Relaxed structures: Co2GeSi

Films of Co2GeSi with (100) faces were cut to different thicknesses. Each has the bulk's composition, and bare surfaces. The in-plane lattice was held at the bulk's, and all atoms relaxed.

The (100) surface of Co2GeSi (P21), 4.5 Å film, relaxed in PBEsol (GPAW):
8
Lattice="4.496 0 0 0 4.4861 0 0 0 16.1648" pbc="T T F"
Ge 1.753 2.963 6.536
Co 4.018 3.806 6.752
Si 4.076 1.531 7.29
Co 1.825 0.672 7.42
Co 2.712 2.915 8.745
Si 0.461 3.774 8.875
Co 0.519 1.563 9.413
Ge 2.784 0.72 9.628

The (100) surface of Co2GeSi (P21), 13.4 Å film, relaxed in PBEsol (GPAW):
24
Lattice="4.496 0 0 0 4.4861 0 0 0 25.1142" pbc="T T F"
Ge 1.738 2.997 6.473
Co 3.987 3.825 6.704
Si 4.063 1.546 7.279
Co 1.735 0.687 7.449
Co 2.712 2.878 8.711
Si 0.423 3.749 8.769
Ge 2.71 0.692 9.574
Co 0.495 1.605 9.656
Ge 1.874 2.938 11.035
Co 4.083 3.849 10.973
Co 1.795 0.63 11.938
Si 4.156 1.522 11.852
Co 2.826 2.873 13.177
Si 0.465 3.766 13.262
Ge 2.746 0.694 14.08
Co 0.538 1.606 14.142
Ge 1.911 2.935 15.54
Co 4.126 3.848 15.458
Si 4.198 1.505 16.346
Co 1.908 0.635 16.403
Co 2.885 2.93 17.665
Si 0.558 3.789 17.835
Co 0.634 1.582 18.411
Ge 2.883 0.754 18.641
